Trigonal Nb3Ti5C8 from first principles

The starting structure is that of TiC (Fm-3m), with 3/8 of the Ti replaced by Nb in one ordered arrangement.

Our DFT code relaxed the cell in r2SCAN, with our DFT code's soft PAW datasets, plane waves to 500 eV, Gaussian smearing of 0.1 eV. A copy was also relaxed with PBEsol (our DFT code), the machine-learned potential MACE-MPA-0 and the hybrid HSE06 (our DFT code).

Computing times, on virtual CPUs of a shared AMD EPYC server
Method | k-points | One run
r2SCAN (our DFT code) | 11×11×11 | 93 s on 4 CPUs
r2SCAN (VASP) | 11×11×11 | not given
PBEsol (our DFT code) | 11×11×11 | 2 min on 2 CPUs
r2SCAN (our DFT code, second run) | 11×11×11 | 78 s on 4 CPUs
HSE06 (our DFT code) | 10×10×10 | 2.5 min on 16 CPUs
HSE12s (our DFT code) | 10×10×10 | 2.4 min on 16 CPUs
MACE-MPA-0 | n/a | under 1 s on 1 CPU
One run is the wall time to compute the 16-atom cell from scratch, at fixed geometry with those k-points, plus any analysis of its bands, orbitals and charges, which differs between methods.

The formation energy's elemental references include diamond-cubic C. HSE06 tends to make a metal's bands too wide and its moments too large, so a GGA is often nearer to measurement. The density of states is a broadened average over interpolated bands, and can be 20% or more from the value at the Fermi level itself. The k-mesh alone can make changes of about 3% in the density of states, so its trend here is hardly resolved.

Trigonal, R3m (No. 160, hexagonal axes), with a = 3.108 Å, c = 60.707 Å
C 3a (0, 0, 0.6877), 3a (0, 0, 0.0639), 3a (0, 0, 0.4381), 3a (0, 0, 0.8123), 3a (0, 0, 0.1866), 3a (0, 0, 0.5608), 3a (0, 0, 0.9371), 3a (0, 0, 0.3134)
Ti 3a (0, 0, 0.0006), 3a (0, 0, 0.7514), 3a (0, 0, 0.1253), 3a (0, 0, 0.4993), 3a (0, 0, 0.8733)
Nb 3a (0, 0, 0.3759), 3a (0, 0, 0.2489), 3a (0, 0, 0.6253)

At 0 K, MACE-MPA-0 finds no imaginary vibration in a supercell of 64 atoms.

Property | Method and value
Formation energy (eV/atom) | r2SCAN gives −0.926, PBEsol gives −0.829, MACE-MPA-0 gives −0.767, HSE06 gives −0.914
Bulk modulus (GPa) | MACE-MPA-0 gives 287
Density of states within 0.4 eV of E_F (states/eV per atom) | r2SCAN gives 0.25, PBEsol gives 0.27, HSE06 gives 0.20